Orthorhombic Li4Cr3Mn3O12 from first principles

The starting structure is Materials Project mp-780881.

VASP relaxed the atoms and the lattice in PBE+U, with PBE PAW potentials (Li_sv, O, Cr_pv, Mn_pv), a 520 eV cutoff, Gaussian smearing of 0.05 eV, U = 3.7 eV on Cr d, U = 3.9 eV on Mn d and 5×5×5 k-points along the computed cell's own vectors. r2SCAN was run once at that geometry, with no U, from the same starting spins. Its potential for Cr has the 3p shell in the core. The spins are collinear and spin–orbit coupling is left out, so no moment has an orbital part. An atom's moment is the part within a sphere round it, so the atoms' moments needn't add up to the cell's. In a test, such moments on V to Ni lay typically 0.2 to 0.4 μB from measured ordered moments. In a test, a search of spin orders like the one below ended with antiparallel spins for three in four known antiferromagnets, and with parallel ones for seven in eight ferromagnets.

Computing times, on virtual CPUs of a shared Intel Xeon server
Method | k-points | Work | Runs | Total CPU time
PBE+U (VASP) | 5×5×5 | 1 cell of 22 atoms, relaxed | 6 | 2.9 h
r2SCAN (VASP) | 5×5×5 | 1 cell of 22 atoms, fixed geometry | 1 | 82 min
A total includes any relaxation, mostly from another method's geometry, and further runs for band edges, spin states, other properties or references, whose cells and meshes can differ.

In a metal, r2SCAN tends to overstate moments. The PBE+U formation energy is against the pure elements, each relaxed by the same method but with no U on Cr or Mn. It includes the fitted corrections of Wang et al. (2021) that the Materials Project uses: −0.687 eV for each O, −1.999 eV for each Cr and −1.668 eV for each Mn. In a test on known compounds, such values lay typically 0.05 eV per atom from measured enthalpies, and over 0.18 in one case of ten. It doesn't show whether the crystal is stable against other compounds.

The crystal is orthorhombic (F222). Its 22-atom cell in JSON:
{"lattice_angstrom": [[2.8352, 4.4454, 0.0], [-2.8352, 4.4454, 0.0], [2.8352, 0.0, 8.5001]], "species": ["Li", "Li", "Li", "Li", "O", "O", "O", "O", "O", "O", "O", "O", "O", "O", "O", "O", "Cr", "Cr", "Cr", "Mn", "Mn", "Mn"], "fractional": [[0.1706, 0.8294, 0.6587], [0.8294, 0.1706, 0.3413], [0.5801, 0.9199, 0.8398], [0.9199, 0.5801, 0.1602], [0.7837, 0.7837, 0.0], [0.5664, 0.8685, 0.3254], [0.6488, 0.3028, 0.1755], [0.8685, 0.5664, 0.6746], [0.8728, 0.1757, 0.8245], [0.1757, 0.8728, 0.1755], [0.9742, 0.9742, 0.5], [0.1082, 0.4569, 0.3254], [0.2163, 0.2163, 0.0], [0.3028, 0.6488, 0.8245], [0.4569, 0.1082, 0.6746], [0.5258, 0.5258, 0.5], [0.0856, 0.4144, 0.8289], [0.4144, 0.0856, 0.1711], [0.75, 0.75, 0.5], [0.0, 0.0, 0.0], [0.3356, 0.6644, 0.3289], [0.6644, 0.3356, 0.6711]]}

Spin moments in μB, in the same order of atoms:
PBE+U: 0.00 0.00 0.00 0.00 −0.05 −0.05 −0.09 −0.05 −0.09 −0.09 −0.08 −0.05 −0.05 −0.09 −0.05 −0.08 2.90 2.90 2.90 3.61 3.54 3.54
r2SCAN: 0.00 0.00 0.00 0.00 0.00 0.00 −0.01 0.00 −0.01 −0.01 −0.01 0.00 0.00 −0.01 0.00 −0.01 2.81 2.81 2.82 3.42 3.35 3.35

Property | Method and value
Net spin moment of the 22-atom cell | PBE+U gives 19.00 μB, r2SCAN gives 19.00 μB
Formation energy | PBE+U gives −2.171 eV/atom
Volume | PBE+U gives 9.74 Å³ per atom

In PBE+U the state given has parallel spins, and no gap or one of under 0.1 eV. Its spins started with sizes of 4 μB on Cr and 5 μB on Mn. The crystal was first relaxed from a start with parallel spins, and two other patterns of signs were then tried at that geometry. The first state is the one given. The nearest other had antiparallel spins that don't cancel, with a net moment of 1.23 μB for this cell, and lay 28 meV per atom of Cr or Mn above it. An order that wasn't tried may lie lower. The relaxation kept the symmetry of the atoms and their starting spins. Any distortions of under 0.02 Å were then averaged out.